Relaxed structures: NiZnSn2

Biaxial strain was applied to NiZnSn2 in the (11-20) plane. Positive strain is tensile. The atoms and the rest of the lattice relaxed, so that the only stress is the imposed one.

NiZnSn2 (P-3m1), -0.5% biaxial strain in the (11-20) plane, relaxed in PBEsol (VASP):
{"group": "C2/m", "cell": {"a": 7.176, "b": 4.184, "c": 4.953, "beta": 90.0}, "sites": [["Ni", "2a", 0, 0, 0], ["Sn", "4i", 0.1655, 0.5, 0.7904], ["Zn", "2c", 0, 0, 0.5]]}

NiZnSn2 (P-3m1), -1% biaxial strain in the (11-20) plane, relaxed in PBEsol (VASP):
{"group": "C2/m", "cell": {"a": 7.14, "b": 4.203, "c": 4.928, "beta": 90.0}, "sites": [["Ni", "2a", 0, 0, 0], ["Sn", "4i", 0.1645, 0.5, 0.7899], ["Zn", "2c", 0, 0, 0.5]]}

NiZnSn2 (P-3m1), -1.5% biaxial strain in the (11-20) plane, relaxed in PBEsol (VASP):
{"group": "C2/m", "cell": {"a": 7.104, "b": 4.223, "c": 4.904, "beta": 90.0}, "sites": [["Ni", "2a", 0, 0, 0], ["Sn", "4i", 0.1634, 0.5, 0.7893], ["Zn", "2c", 0, 0, 0.5]]}

NiZnSn2 (P-3m1), -1.5% biaxial strain in the (11-20) plane, other dimensions held, relaxed in PBEsol (VASP):
{"group": "C2/m", "cell": {"a": 7.104, "b": 4.164, "c": 4.904, "beta": 90.0}, "sites": [["Ni", "2a", 0, 0, 0], ["Sn", "4i", 0.1649, 0.5, 0.7884], ["Zn", "2c", 0, 0, 0.5]]}
